Relaxed structures: NiTiO3

The amount of Sc in NiTiO3 was varied, by putting it in place of one Ni atom in cells of 40 and 20 atoms. In each cell the atoms and the lattice relaxed.

NiTiO3 (R-3), spin-polarized, not the ground state, relaxed in r2SCANh:
{"group": "R-3", "cell": {"a": 5.016, "c": 13.732}, "sites": [["Ni", "6c", 0, 0, 0.1501], ["O", "18f", 0.0158, 0.3148, 0.2532], ["Ti", "6c", 0, 0, 0.3564]]}

Sc substituting for Ni in NiTiO3 (R-3), 12.5% Sc, spin-polarized, not the ground state, relaxed in r2SCAN:
{"group": "R3", "cell": {"a": 10.079, "c": 13.833}, "sites": [["Ni", "3a", 0, 0, 0.8495], ["Ni", "9b", 0.1666, 0.3346, 0.4838], ["Ni", "9b", 0.1676, 0.3357, 0.1832], ["O", "9b", 0.0053, 0.8491, 0.7472], ["O", "9b", 0.0081, 0.8226, 0.0788], ["O", "9b", 0.0089, 0.3516, 0.7477], ["O", "9b", 0.0161, 0.1768, 0.5869], ["O", "9b", 0.0163, 0.6763, 0.5857], ["O", "9b", 0.1567, 0.0072, 0.2543], ["O", "9b", 0.1585, 0.4848, 0.5863], ["O", "9b", 0.1733, 0.6825, 0.0815], ["Sc", "3a", 0, 0, 0.1458], ["Ti", "3a", 0, 0, 0.361], ["Ti", "3a", 0, 0, 0.6465], ["Ti", "9b", 0.001, 0.5026, 0.6437], ["Ti", "9b", 0.0077, 0.5004, 0.3533]]}

Sc substituting for Ni in NiTiO3 (R-3), 12.5% Sc, spin-polarized, not the ground state, relaxed in PBEsol:
{"group": "R3", "cell": {"a": 10.033, "c": 13.69}, "sites": [["Ni", "3a", 0, 0, 0.8483], ["Ni", "9b", 0.1666, 0.3349, 0.4848], ["Ni", "9b", 0.1671, 0.8327, 0.1821], ["O", "9b", 0.0052, 0.8489, 0.7472], ["O", "9b", 0.0078, 0.8227, 0.0789], ["O", "9b", 0.0079, 0.3507, 0.7487], ["O", "9b", 0.0144, 0.1761, 0.5862], ["O", "9b", 0.0154, 0.6765, 0.5846], ["O", "9b", 0.1559, 0.0052, 0.255], ["O", "9b", 0.1597, 0.4856, 0.5856], ["O", "9b", 0.1709, 0.6811, 0.0824], ["Sc", "3a", 0, 0, 0.1469], ["Ti", "3a", 0, 0, 0.3618], ["Ti", "3a", 0, 0, 0.6463], ["Ti", "9b", 0.0003, 0.5022, 0.6443], ["Ti", "9b", 0.0066, 0.4999, 0.3524]]}

Sc substituting for Ni in NiTiO3 (R-3), 12.5% Sc, spin-polarized, not the ground state, relaxed in r2SCAN+rVV10:
{"group": "R3", "cell": {"a": 10.058, "c": 13.778}, "sites": [["Ni", "3a", 0, 0, 0.8496], ["Ni", "9b", 0.1665, 0.3346, 0.4836], ["Ni", "9b", 0.1676, 0.3356, 0.1833], ["O", "9b", 0.0049, 0.8488, 0.7473], ["O", "9b", 0.0081, 0.8225, 0.079], ["O", "9b", 0.0088, 0.3516, 0.7479], ["O", "9b", 0.0159, 0.1769, 0.5866], ["O", "9b", 0.0162, 0.6764, 0.5855], ["O", "9b", 0.1565, 0.0067, 0.2544], ["O", "9b", 0.1588, 0.485, 0.5862], ["O", "9b", 0.1729, 0.6823, 0.0816], ["Sc", "3a", 0, 0, 0.1456], ["Ti", "3a", 0, 0, 0.3611], ["Ti", "3a", 0, 0, 0.6465], ["Ti", "9b", 0.001, 0.5025, 0.6438], ["Ti", "9b", 0.0078, 0.5006, 0.3531]]}

Sc substituting for Ni in NiTiO3 (R-3), 12.5% Sc, spin-polarized, not the ground state, relaxed in r2SCANh:
{"group": "R3", "cell": {"a": 10.062, "c": 13.826}, "sites": [["Ni", "3a", 0, 0, 0.8498], ["Ni", "9b", 0.166, 0.334, 0.4835], ["Ni", "9b", 0.1676, 0.3358, 0.1836], ["O", "9b", 0.0042, 0.8484, 0.7472], ["O", "9b", 0.0085, 0.8223, 0.079], ["O", "9b", 0.0092, 0.3238, 0.0805], ["O", "9b", 0.0165, 0.1775, 0.5867], ["O", "9b", 0.0167, 0.6763, 0.5864], ["O", "9b", 0.1569, 0.0083, 0.2542], ["O", "9b", 0.158, 0.4848, 0.5867], ["O", "9b", 0.1744, 0.6832, 0.081], ["Sc", "3a", 0, 0, 0.1451], ["Ti", "3a", 0, 0, 0.3604], ["Ti", "3a", 0, 0, 0.6469], ["Ti", "9b", 0.0017, 0.5028, 0.6439], ["Ti", "9b", 0.0089, 0.5013, 0.3531]]}

Sc substituting for Ni in NiTiO3 (R-3), 12.5% Sc, spin-polarized, not the ground state, relaxed in HSE06:
{"group": "R3", "cell": {"a": 10.074, "c": 13.871}, "sites": [["Ni", "3a", 0, 0, 0.8501], ["Ni", "9b", 0.1659, 0.3339, 0.4833], ["Ni", "9b", 0.1676, 0.3358, 0.1839], ["O", "9b", 0.0045, 0.8485, 0.7469], ["O", "9b", 0.0084, 0.8223, 0.0787], ["O", "9b", 0.009, 0.3231, 0.0798], ["O", "9b", 0.0168, 0.1775, 0.5872], ["O", "9b", 0.0173, 0.6762, 0.5871], ["O", "9b", 0.1571, 0.0097, 0.2542], ["O", "9b", 0.1572, 0.4844, 0.5872], ["O", "9b", 0.1752, 0.1579, 0.4138], ["Sc", "3a", 0, 0, 0.145], ["Ti", "3a", 0, 0, 0.3597], ["Ti", "3a", 0, 0, 0.6475], ["Ti", "9b", 0.002, 0.5028, 0.6444], ["Ti", "9b", 0.0092, 0.5015, 0.3527]]}

Sc substituting for Ni in NiTiO3 (R-3), 25% Sc, spin-polarized, not the ground state, relaxed in r2SCAN:
20
Lattice="-5.0536 0 0 -2.5268 -4.3765 0 2.5268 -1.4588 9.2877" pbc="T T T"
Ti -2.527 -1.459 0.254
O -4.342 -4.292 1.097
O -1.546 -2.847 1.097
O -4.219 -1.614 1.097
Ni -2.527 -4.377 2.052
Sc -5.054 -2.918 2.591
O -6.036 -4.468 3.539
O -3.22 -2.994 3.539
O -0.851 -1.291 3.539
Ti -2.527 -1.459 4.447
Ti -2.527 -4.377 4.969
O -4.223 -4.51 5.765
O -1.794 -2.841 5.765
O 0.964 -1.403 5.765
Ni 0 -2.918 6.743
Ni -2.527 -1.459 7.217
O -0.826 -4.234 8.16
O -3.501 -2.975 8.16
O -0.727 -1.545 8.16
Ti -2.527 -4.377 8.92

Sc substituting for Ni in NiTiO3 (R-3), 25% Sc, spin-polarized, not the ground state, relaxed in PBEsol:
20
Lattice="-5.0286 0 0 -2.5143 -4.3549 0 2.5143 -1.4516 9.2133" pbc="T T T"
Ti -2.514 -1.452 0.239
O -4.314 -4.27 1.082
O -1.54 -2.839 1.082
O -4.203 -1.602 1.082
Ni -2.514 -4.355 2.047
Sc -5.029 -2.903 2.56
O -6.004 -4.452 3.517
O -3.2 -2.974 3.517
O -0.853 -1.284 3.517
Ti -2.514 -1.452 4.43
Ti -2.514 -4.355 4.93
O -4.205 -4.477 5.731
O -1.775 -2.83 5.731
O 0.951 -1.403 5.731
Ni 0 -2.903 6.708
Ni -2.514 -1.452 7.144
O -0.813 -4.221 8.08
O -3.481 -2.949 8.08
O -0.735 -1.54 8.08
Ti -2.514 -4.355 8.842

Sc substituting for Ni in NiTiO3 (R-3), 25% Sc, spin-polarized, not the ground state, relaxed in r2SCAN+rVV10:
20
Lattice="-5.0432 0 0 -2.5216 -4.3676 0 2.5216 -1.4559 9.2512" pbc="T T T"
Ti -2.522 -1.456 0.252
O -4.33 -4.282 1.093
O -1.543 -2.845 1.093
O -4.213 -1.609 1.093
Ni -2.522 -4.368 2.042
Sc -5.043 -2.912 2.584
O -6.026 -4.459 3.523
O -3.211 -2.989 3.523
O -0.849 -1.287 3.523
Ti -2.522 -1.456 4.432
Ti -2.522 -4.368 4.95
O -4.217 -4.498 5.746
O -1.787 -2.834 5.746
O 0.961 -1.403 5.746
Ni 0 -2.912 6.716
Ni -2.522 -1.456 7.19
O -0.821 -4.227 8.126
O -3.494 -2.965 8.126
O -0.728 -1.543 8.126
Ti -2.522 -4.368 8.885
